Relaxed structures: TaNb2Cr4Mo

In TaNb2Cr4Mo, every Nb atom was replaced by Ti, V or Hf. Each began in the structure of TaNb2Cr4Mo, and the atoms and the lattice relaxed within its symmetry.

TaNb2Cr4Mo (Pmmm), relaxed in r2SCAN (our DFT code):
{"group": "Pmmm", "cell": {"a": 4.275, "b": 4.373, "c": 6.169}, "sites": [["Cr", "1c", 0, 0, 0.5], ["Cr", "1f", 0.5, 0.5, 0], ["Cr", "2r", 0, 0.5, 0.2439], ["Mo", "1a", 0, 0, 0], ["Nb", "2s", 0.5, 0, 0.2465], ["Ta", "1h", 0.5, 0.5, 0.5]]}

TaNb2Cr4Mo (Pmmm), relaxed in PBEsol (our DFT code):
{"group": "Pmmm", "cell": {"a": 4.258, "b": 4.335, "c": 6.125}, "sites": [["Cr", "1c", 0, 0, 0.5], ["Cr", "1f", 0.5, 0.5, 0], ["Cr", "2r", 0, 0.5, 0.2446], ["Mo", "1a", 0, 0, 0], ["Nb", "2s", 0.5, 0, 0.2465], ["Ta", "1h", 0.5, 0.5, 0.5]]}

TaNb2Cr4Mo (Pmmm), relaxed in N12 (VASP):
{"group": "Pmmm", "cell": {"a": 4.254, "b": 4.355, "c": 6.137}, "sites": [["Cr", "1c", 0, 0, 0.5], ["Cr", "1f", 0.5, 0.5, 0], ["Cr", "2r", 0, 0.5, 0.2448], ["Mo", "1a", 0, 0, 0], ["Nb", "2s", 0.5, 0, 0.2464], ["Ta", "1h", 0.5, 0.5, 0.5]]}

TaNb2Cr4Mo (Pmmm), relaxed in HSE06 (our DFT code):
{"group": "Pmmm", "cell": {"a": 4.209, "b": 4.408, "c": 6.151}, "sites": [["Cr", "1c", 0, 0, 0.5], ["Cr", "1f", 0.5, 0.5, 0], ["Cr", "2r", 0, 0.5, 0.2405], ["Mo", "1a", 0, 0, 0], ["Nb", "2s", 0.5, 0, 0.2469], ["Ta", "1h", 0.5, 0.5, 0.5]]}

TaTi2Cr4Mo (Pmmm), relaxed in PBEsol (our DFT code):
{"group": "Pmmm", "cell": {"a": 4.127, "b": 4.35, "c": 6.027}, "sites": [["Cr", "1c", 0, 0, 0.5], ["Cr", "1f", 0.5, 0.5, 0], ["Cr", "2r", 0, 0.5, 0.2422], ["Mo", "1a", 0, 0, 0], ["Ta", "1h", 0.5, 0.5, 0.5], ["Ti", "2s", 0.5, 0, 0.2445]]}

TaTi2Cr4Mo (Pmmm), relaxed in N12 (VASP):
{"group": "Pmmm", "cell": {"a": 4.076, "b": 4.406, "c": 6.047}, "sites": [["Cr", "1c", 0, 0, 0.5], ["Cr", "1f", 0.5, 0.5, 0], ["Cr", "2r", 0, 0.5, 0.2414], ["Mo", "1a", 0, 0, 0], ["Ta", "1h", 0.5, 0.5, 0.5], ["Ti", "2s", 0.5, 0, 0.2447]]}

TaTi2Cr4Mo (Pmmm), relaxed in HSE06 (our DFT code):
{"group": "Pmmm", "cell": {"a": 4.03, "b": 4.502, "c": 6.061}, "sites": [["Cr", "1c", 0, 0, 0.5], ["Cr", "1f", 0.5, 0.5, 0], ["Cr", "2r", 0, 0.5, 0.2339], ["Mo", "1a", 0, 0, 0], ["Ta", "1h", 0.5, 0.5, 0.5], ["Ti", "2s", 0.5, 0, 0.2474]]}

TaV2Cr4Mo (Pmmm), relaxed in PBEsol (our DFT code):
{"group": "Pmmm", "cell": {"a": 4.148, "b": 4.194, "c": 5.923}, "sites": [["Cr", "1c", 0, 0, 0.5], ["Cr", "1f", 0.5, 0.5, 0], ["Cr", "2r", 0, 0.5, 0.2452], ["Mo", "1a", 0, 0, 0], ["Ta", "1h", 0.5, 0.5, 0.5], ["V", "2s", 0.5, 0, 0.245]]}

TaV2Cr4Mo (Pmmm), relaxed in N12 (VASP):
{"group": "Pmmm", "cell": {"a": 4.133, "b": 4.217, "c": 5.927}, "sites": [["Cr", "1c", 0, 0, 0.5], ["Cr", "1f", 0.5, 0.5, 0], ["Cr", "2r", 0, 0.5, 0.2448], ["Mo", "1a", 0, 0, 0], ["Ta", "1h", 0.5, 0.5, 0.5], ["V", "2s", 0.5, 0, 0.2451]]}

TaV2Cr4Mo (Pmmm), relaxed in HSE06 (our DFT code):
{"group": "Pmmm", "cell": {"a": 4.103, "b": 4.252, "c": 5.929}, "sites": [["Cr", "1c", 0, 0, 0.5], ["Cr", "1f", 0.5, 0.5, 0], ["Cr", "2r", 0, 0.5, 0.2421], ["Mo", "1a", 0, 0, 0], ["Ta", "1h", 0.5, 0.5, 0.5], ["V", "2s", 0.5, 0, 0.2459]]}

TaHf2Cr4Mo (Pmmm), relaxed in PBEsol (our DFT code):
{"group": "Pmmm", "cell": {"a": 4.233, "b": 4.466, "c": 6.253}, "sites": [["Cr", "1c", 0, 0, 0.5], ["Cr", "1f", 0.5, 0.5, 0], ["Cr", "2r", 0, 0.5, 0.2405], ["Hf", "2s", 0.5, 0, 0.2463], ["Mo", "1a", 0, 0, 0], ["Ta", "1h", 0.5, 0.5, 0.5]]}

TaHf2Cr4Mo (Pmmm), relaxed in N12 (VASP):
{"group": "Pmmm", "cell": {"a": 4.183, "b": 4.529, "c": 6.271}, "sites": [["Cr", "1c", 0, 0, 0.5], ["Cr", "1f", 0.5, 0.5, 0], ["Cr", "2r", 0, 0.5, 0.2412], ["Hf", "2s", 0.5, 0, 0.2464], ["Mo", "1a", 0, 0, 0], ["Ta", "1h", 0.5, 0.5, 0.5]]}

TaHf2Cr4Mo (Pmmm), relaxed in HSE06 (our DFT code):
{"group": "Pmmm", "cell": {"a": 4.156, "b": 4.614, "c": 6.313}, "sites": [["Cr", "1c", 0, 0, 0.5], ["Cr", "1f", 0.5, 0.5, 0], ["Cr", "2r", 0, 0.5, 0.2315], ["Hf", "2s", 0.5, 0, 0.2477], ["Mo", "1a", 0, 0, 0], ["Ta", "1h", 0.5, 0.5, 0.5]]}

TaHf2Cr4Mo (Pmmm), held on the lattice of TaNb2Cr4Mo, relaxed in r2SCAN (our DFT code):
{"group": "Pmmm", "cell": {"a": 4.275, "b": 4.373, "c": 6.17}, "sites": [["Cr", "1c", 0, 0, 0.5], ["Cr", "1f", 0.5, 0.5, 0], ["Cr", "2r", 0, 0.5, 0.2429], ["Hf", "2s", 0.5, 0, 0.245], ["Mo", "1a", 0, 0, 0], ["Ta", "1h", 0.5, 0.5, 0.5]]}

TaHf2Cr4Mo (Pmmm), held on the lattice of TaNb2Cr4Mo, relaxed in PBEsol (our DFT code):
{"group": "Pmmm", "cell": {"a": 4.258, "b": 4.335, "c": 6.125}, "sites": [["Cr", "1c", 0, 0, 0.5], ["Cr", "1f", 0.5, 0.5, 0], ["Cr", "2r", 0, 0.5, 0.2438], ["Hf", "2s", 0.5, 0, 0.2453], ["Mo", "1a", 0, 0, 0], ["Ta", "1h", 0.5, 0.5, 0.5]]}

TaHf2Cr4Mo (Pmmm), held on the lattice of TaNb2Cr4Mo, relaxed in N12 (VASP):
{"group": "Pmmm", "cell": {"a": 4.254, "b": 4.355, "c": 6.137}, "sites": [["Cr", "1c", 0, 0, 0.5], ["Cr", "1f", 0.5, 0.5, 0], ["Cr", "2r", 0, 0.5, 0.2444], ["Hf", "2s", 0.5, 0, 0.2447], ["Mo", "1a", 0, 0, 0], ["Ta", "1h", 0.5, 0.5, 0.5]]}

TaHf2Cr4Mo (Pmmm), held on the lattice of TaNb2Cr4Mo, relaxed in HSE06 (our DFT code):
{"group": "Pmmm", "cell": {"a": 4.21, "b": 4.407, "c": 6.151}, "sites": [["Cr", "1c", 0, 0, 0.5], ["Cr", "1f", 0.5, 0.5, 0], ["Cr", "2r", 0, 0.5, 0.2389], ["Hf", "2s", 0.5, 0, 0.2455], ["Mo", "1a", 0, 0, 0], ["Ta", "1h", 0.5, 0.5, 0.5]]}
